Relaxed structures: Mo2CoNiSi2

In Mo2CoNiSi2, one Si atom in 8 (4-fold site) was replaced by Zn, Sn or Sb. All runs used one cell of 24 atoms, in which the atoms and the lattice relaxed.

Zn substituting for Si (4-fold site) in Mo2CoNiSi2 (R3m), 1 in 8, relaxed in r2SCAN:
{"group": "R3m", "cell": {"a": 7.789, "c": 19.364}, "sites": [["Co", "3a", 0, 0, 0.5042], ["Co", "9b", 0.0054, 0.5027, 0.4954], ["Mo", "3a", 0, 0, 0.1269], ["Mo", "3a", 0, 0, 0.6232], ["Mo", "9b", 0.002, 0.501, 0.127], ["Mo", "9b", 0.1707, 0.3413, 0.9542], ["Ni", "3a", 0, 0, 0.0005], ["Ni", "9b", 0.1737, 0.3474, 0.3369], ["Si", "3a", 0, 0, 0.8765], ["Si", "9b", 0.0056, 0.5028, 0.8773], ["Si", "9b", 0.1692, 0.3383, 0.707], ["Zn", "3a", 0, 0, 0.3752]]}

Zn substituting for Si (4-fold site) in Mo2CoNiSi2 (R3m), 1 in 8, relaxed in PBEsol:
{"group": "R3m", "cell": {"a": 7.761, "c": 19.281}, "sites": [["Co", "3a", 0, 0, 0.5034], ["Co", "9b", 0.0044, 0.5022, 0.4958], ["Mo", "3a", 0, 0, 0.1272], ["Mo", "3a", 0, 0, 0.6226], ["Mo", "9b", 0.0023, 0.5011, 0.1271], ["Mo", "9b", 0.1699, 0.3398, 0.9543], ["Ni", "3a", 0, 0, 0.0012], ["Ni", "9b", 0.1732, 0.3463, 0.3366], ["Si", "3a", 0, 0, 0.8767], ["Si", "9b", 0.0044, 0.5022, 0.8771], ["Si", "9b", 0.1689, 0.3377, 0.7071], ["Zn", "3a", 0, 0, 0.375]]}

Sn substituting for Si (4-fold site) in Mo2CoNiSi2 (R3m), 1 in 8, relaxed in r2SCAN:
{"group": "R3m", "cell": {"a": 7.791, "c": 19.821}, "sites": [["Co", "3a", 0, 0, 0.9988], ["Co", "9b", 0.002, 0.501, 0.0041], ["Mo", "3a", 0, 0, 0.3646], ["Mo", "3a", 0, 0, 0.881], ["Mo", "9b", 0.0046, 0.5023, 0.3736], ["Mo", "9b", 0.1903, 0.3806, 0.2148], ["Ni", "3a", 0, 0, 0.4763], ["Ni", "9b", 0.0176, 0.5088, 0.5004], ["Si", "3a", 0, 0, 0.6288], ["Si", "9b", 0.1671, 0.3342, 0.9552], ["Si", "9b", 0.1673, 0.3347, 0.4582], ["Sn", "3a", 0, 0, 0.1317]]}

Sn substituting for Si (4-fold site) in Mo2CoNiSi2 (R3m), 1 in 8, relaxed in PBEsol:
{"group": "R3m", "cell": {"a": 7.761, "c": 19.734}, "sites": [["Co", "3a", 0, 0, 0.9992], ["Co", "9b", 0.002, 0.501, 0.0039], ["Mo", "3a", 0, 0, 0.3646], ["Mo", "3a", 0, 0, 0.8811], ["Mo", "9b", 0.0035, 0.5018, 0.3735], ["Mo", "9b", 0.1899, 0.3799, 0.2148], ["Ni", "3a", 0, 0, 0.4767], ["Ni", "9b", 0.0168, 0.5084, 0.5004], ["Si", "3a", 0, 0, 0.6296], ["Si", "9b", 0.1674, 0.3348, 0.9551], ["Si", "9b", 0.1677, 0.3354, 0.4579], ["Sn", "3a", 0, 0, 0.1319]]}

Sb substituting for Si (4-fold site) in Mo2CoNiSi2 (R3m), 1 in 8, relaxed in r2SCAN:
{"group": "R3m", "cell": {"a": 7.791, "c": 19.851}, "sites": [["Co", "3a", 0, 0, 0.5011], ["Co", "9b", 0.1681, 0.3362, 0.8292], ["Mo", "3a", 0, 0, 0.1357], ["Mo", "3a", 0, 0, 0.6197], ["Mo", "9b", 0.051, 0.5255, 0.6173], ["Mo", "9b", 0.1693, 0.3385, 0.4604], ["Ni", "3a", 0, 0, 0.024], ["Ni", "9b", 0.1739, 0.3478, 0.3332], ["Sb", "3a", 0, 0, 0.369], ["Si", "3a", 0, 0, 0.8701], ["Si", "9b", 0.0001, 0.5, 0.8783], ["Si", "9b", 0.0013, 0.5007, 0.3751]]}

Sb substituting for Si (4-fold site) in Mo2CoNiSi2 (R3m), 1 in 8, relaxed in PBEsol:
{"group": "R3m", "cell": {"a": 7.76, "c": 19.766}, "sites": [["Co", "3a", 0, 0, 0.5006], ["Co", "9b", 0.1681, 0.3362, 0.8294], ["Mo", "3a", 0, 0, 0.1356], ["Mo", "3a", 0, 0, 0.6196], ["Mo", "9b", 0.0501, 0.5251, 0.6174], ["Mo", "9b", 0.1687, 0.3374, 0.4604], ["Ni", "3a", 0, 0, 0.0236], ["Ni", "9b", 0.1735, 0.347, 0.3332], ["Sb", "3a", 0, 0, 0.3687], ["Si", "3a", 0, 0, 0.8693], ["Si", "9b", 0.0007, 0.5004, 0.8785], ["Si", "9b", 0.0022, 0.5011, 0.3753]]}
